Relaxed structures: MoGe2

In MoGe2, one Ge atom in 18 was replaced by Si, In or Sb. All runs used one cell of 27 atoms, in which the atoms and the lattice relaxed.

MoGe2 (I4/mmm), relaxed in r2SCAN+D3(BJ):
{"group": "I4/mmm", "cell": {"a": 3.301, "c": 8.152}, "sites": [["Ge", "4e", 0, 0, 0.3381], ["Mo", "2a", 0, 0, 0]]}

Si substituting for Ge in MoGe2 (I4/mmm), 1 in 18, relaxed in r2SCAN:
{"group": "I4mm", "cell": {"a": 9.939, "c": 8.171}, "sites": [["Ge", "2a", 0, 0, 0.3265], ["Ge", "8c", 0.1648, 0.1648, 0.8301], ["Ge", "8c", 0.1668, 0.1668, 0.5051], ["Ge", "8d", 0, 0.3329, 0.3279], ["Ge", "8d", 0, 0.3337, 0.0043], ["Mo", "2a", 0, 0, 0.6697], ["Mo", "8c", 0.1655, 0.1655, 0.165], ["Mo", "8d", 0, 0.3332, 0.6664], ["Si", "2a", 0, 0, 0.0082]]}

Si substituting for Ge in MoGe2 (I4/mmm), 1 in 18, relaxed in PBEsol:
{"group": "I4mm", "cell": {"a": 9.875, "c": 8.165}, "sites": [["Ge", "2a", 0, 0, 0.3272], ["Ge", "8c", 0.165, 0.165, 0.8304], ["Ge", "8c", 0.1668, 0.1668, 0.5046], ["Ge", "8d", 0, 0.3329, 0.3284], ["Ge", "8d", 0, 0.3337, 0.0039], ["Mo", "2a", 0, 0, 0.6696], ["Mo", "8c", 0.1656, 0.1656, 0.1651], ["Mo", "8d", 0, 0.3332, 0.6664], ["Si", "2a", 0, 0, 0.0074]]}

Si substituting for Ge in MoGe2 (I4/mmm), 1 in 18, relaxed in r2SCAN+D3(BJ):
{"group": "I4mm", "cell": {"a": 9.886, "c": 8.131}, "sites": [["Ge", "2a", 0, 0, 0.3268], ["Ge", "8c", 0.1648, 0.1648, 0.8303], ["Ge", "8c", 0.1668, 0.1668, 0.5048], ["Ge", "8d", 0, 0.3329, 0.3283], ["Ge", "8d", 0, 0.3337, 0.0041], ["Mo", "2a", 0, 0, 0.6695], ["Mo", "8c", 0.1656, 0.1656, 0.1651], ["Mo", "8d", 0, 0.3332, 0.6664], ["Si", "2a", 0, 0, 0.0077]]}

Si substituting for Ge in MoGe2 (I4/mmm), 1 in 18, relaxed in HSE06:
{"group": "I4mm", "cell": {"a": 9.891, "c": 8.139}, "sites": [["Ge", "2a", 0, 0, 0.3267], ["Ge", "8c", 0.1648, 0.1648, 0.8297], ["Ge", "8c", 0.1669, 0.1669, 0.5053], ["Ge", "8d", 0, 0.3329, 0.3278], ["Ge", "8d", 0, 0.3336, 0.0046], ["Mo", "2a", 0, 0, 0.6694], ["Mo", "8c", 0.1656, 0.1656, 0.1651], ["Mo", "8d", 0, 0.3332, 0.6664], ["Si", "2a", 0, 0, 0.0086]]}

In substituting for Ge in MoGe2 (I4/mmm), 1 in 18, relaxed in r2SCAN:
{"group": "I4mm", "cell": {"a": 9.989, "c": 8.279}, "sites": [["Ge", "2a", 0, 0, 0.3257], ["Ge", "8c", 0.1665, 0.1665, 0.5041], ["Ge", "8c", 0.1684, 0.1684, 0.8254], ["Ge", "8d", 0, 0.3317, 0.0066], ["Ge", "8d", 0, 0.3346, 0.3299], ["In", "2a", 0, 0, 0.9966], ["Mo", "2a", 0, 0, 0.6564], ["Mo", "8c", 0.1707, 0.1707, 0.1726], ["Mo", "8d", 0, 0.3344, 0.6667]]}

In substituting for Ge in MoGe2 (I4/mmm), 1 in 18, relaxed in PBEsol:
{"group": "I4mm", "cell": {"a": 9.927, "c": 8.26}, "sites": [["Ge", "2a", 0, 0, 0.3261], ["Ge", "8c", 0.1665, 0.1665, 0.5038], ["Ge", "8c", 0.1683, 0.1683, 0.8259], ["Ge", "8d", 0, 0.3319, 0.0062], ["Ge", "8d", 0, 0.3345, 0.3301], ["In", "2a", 0, 0, 0.997], ["Mo", "2a", 0, 0, 0.657], ["Mo", "8c", 0.1706, 0.1706, 0.1723], ["Mo", "8d", 0, 0.3343, 0.6667]]}

In substituting for Ge in MoGe2 (I4/mmm), 1 in 18, relaxed in r2SCAN+D3(BJ):
{"group": "I4mm", "cell": {"a": 9.935, "c": 8.238}, "sites": [["Ge", "2a", 0, 0, 0.3261], ["Ge", "8c", 0.1665, 0.1665, 0.5039], ["Ge", "8c", 0.1684, 0.1684, 0.8258], ["Ge", "8d", 0, 0.3318, 0.0063], ["Ge", "8d", 0, 0.3345, 0.3302], ["In", "2a", 0, 0, 0.9966], ["Mo", "2a", 0, 0, 0.6566], ["Mo", "8c", 0.1706, 0.1706, 0.1724], ["Mo", "8d", 0, 0.3344, 0.6667]]}

In substituting for Ge in MoGe2 (I4/mmm), 1 in 18, relaxed in HSE06:
{"group": "I4mm", "cell": {"a": 9.938, "c": 8.249}, "sites": [["Ge", "2a", 0, 0, 0.3258], ["Ge", "8c", 0.1665, 0.1665, 0.5043], ["Ge", "8c", 0.1685, 0.1685, 0.8253], ["Ge", "8d", 0, 0.3318, 0.0067], ["Ge", "8d", 0, 0.3345, 0.3298], ["In", "2a", 0, 0, 0.9968], ["Mo", "2a", 0, 0, 0.6565], ["Mo", "8c", 0.1706, 0.1706, 0.1725], ["Mo", "8d", 0, 0.3343, 0.6667]]}

Sb substituting for Ge in MoGe2 (I4/mmm), 1 in 18, relaxed in r2SCAN:
{"group": "I4mm", "cell": {"a": 10.008, "c": 8.266}, "sites": [["Ge", "2a", 0, 0, 0.3357], ["Ge", "8c", 0.1667, 0.1667, 0.5052], ["Ge", "8c", 0.1705, 0.1705, 0.8247], ["Ge", "8d", 0, 0.3337, 0.3287], ["Ge", "8d", 0, 0.3348, 0.0055], ["Mo", "2a", 0, 0, 0.6639], ["Mo", "8c", 0.1677, 0.1677, 0.1688], ["Mo", "8d", 0, 0.3335, 0.6671], ["Sb", "2a", 0, 0, 0.0008]]}

Sb substituting for Ge in MoGe2 (I4/mmm), 1 in 18, relaxed in PBEsol:
{"group": "I4mm", "cell": {"a": 9.94, "c": 8.262}, "sites": [["Ge", "2a", 0, 0, 0.3358], ["Ge", "8c", 0.1667, 0.1667, 0.5048], ["Ge", "8c", 0.1706, 0.1706, 0.8252], ["Ge", "8d", 0, 0.3337, 0.3291], ["Ge", "8d", 0, 0.3346, 0.005], ["Mo", "2a", 0, 0, 0.6641], ["Mo", "8c", 0.1677, 0.1677, 0.1688], ["Mo", "8d", 0, 0.3334, 0.6671], ["Sb", "2a", 0, 0, 0.0004]]}

Sb substituting for Ge in MoGe2 (I4/mmm), 1 in 18, relaxed in r2SCAN+D3(BJ):
{"group": "I4mm", "cell": {"a": 9.956, "c": 8.223}, "sites": [["Ge", "2a", 0, 0, 0.3358], ["Ge", "8c", 0.1667, 0.1667, 0.5049], ["Ge", "8c", 0.1705, 0.1705, 0.8251], ["Ge", "8d", 0, 0.3338, 0.329], ["Ge", "8d", 0, 0.3347, 0.0052], ["Mo", "2a", 0, 0, 0.6639], ["Mo", "8c", 0.1677, 0.1677, 0.1688], ["Mo", "8d", 0, 0.3335, 0.6671], ["Sb", "2a", 0, 0, 0.0005]]}

Sb substituting for Ge in MoGe2 (I4/mmm), 1 in 18, relaxed in HSE06:
{"group": "I4mm", "cell": {"a": 9.962, "c": 8.224}, "sites": [["Ge", "2a", 0, 0, 0.3354], ["Ge", "8c", 0.1666, 0.1666, 0.5055], ["Ge", "8c", 0.1706, 0.1706, 0.8247], ["Ge", "8d", 0, 0.3337, 0.3284], ["Ge", "8d", 0, 0.3348, 0.0056], ["Mo", "2a", 0, 0, 0.6642], ["Mo", "8c", 0.1675, 0.1675, 0.1686], ["Mo", "8d", 0, 0.3335, 0.6671], ["Sb", "2a", 0, 0, 0.001]]}
